Relaxed structures: CdZnTe2

The amount of Mn in strained CdZnTe2 was varied, by putting it in place of one Zn atom in cells of 36 and 16 atoms. In each cell the atoms and the lattice normal to the strained plane relaxed.

CdZnTe2 (P3m1), under +2% of biaxial strain in the (0001) plane, relaxed in PBE (GPAW):
{"group": "P3m1", "cell": {"a": 4.601, "c": 7.333}, "sites": [["Cd", "1c", "2/3", "1/3", 0.0006], ["Te", "1a", 0, 0, 0.8625], ["Te", "1c", "2/3", "1/3", 0.3898], ["Zn", "1a", 0, 0, 0.4971]]}

Mn substituting for Zn in CdZnTe2 (P3m1), under +2% of biaxial strain in the (0001) plane, 11.1% Mn, spin-polarized, relaxed in PBE (GPAW):
{"group": "R3m", "cell": {"a": 13.804, "c": 21.999}, "sites": [["Cd", "9b", 0.2217, 0.4434, 0.8888], ["Cd", "9b", 0.2219, 0.111, 0.8887], ["Cd", "9b", 0.2221, 0.111, 0.5549], ["Mn", "3a", 0, 0, 0.0593], ["Te", "3a", 0, 0, 0.2673], ["Te", "3a", 0, 0, 0.6012], ["Te", "3a", 0, 0, 0.9356], ["Te", "9b", 0.2205, 0.4409, 0.759], ["Te", "9b", 0.2219, 0.111, 0.759], ["Te", "9b", 0.2222, 0.1111, 0.4252], ["Te", "18c", 0.0001, 0.333, 0.6014], ["Zn", "3a", 0, 0, 0.3892], ["Zn", "3a", 0, 0, 0.7229], ["Zn", "18c", 0.0013, 0.3337, 0.3899]]}

Mn substituting for Zn in CdZnTe2 (P3m1), under +2% of biaxial strain in the (0001) plane, 25% Mn, spin-polarized, relaxed in PBE (GPAW):
16
Lattice="4.6013 -0.0006 -7.3413 -4.6013 -0.0006 -7.3413 -4.6013 7.9696 0.0007" pbc="T T T"
Te 0.028 2.671 -11.819
Te -2.301 6.642 -11.806
Mn -2.301 1.326 -11.086
Zn -4.608 5.311 -11.031
Te -2.301 1.321 -8.361
Te -4.608 5.314 -8.35
Te 0.007 5.314 -8.35
Te 2.301 1.329 -8.334
Cd -4.59 2.659 -7.333
Cd -0.012 2.659 -7.333
Cd -6.902 6.643 -7.316
Cd -2.301 6.629 -7.344
Te -0.028 2.672 -4.478
Te -2.301 6.61 -4.488
Zn -2.301 1.335 -3.676
Zn -4.595 5.311 -3.69
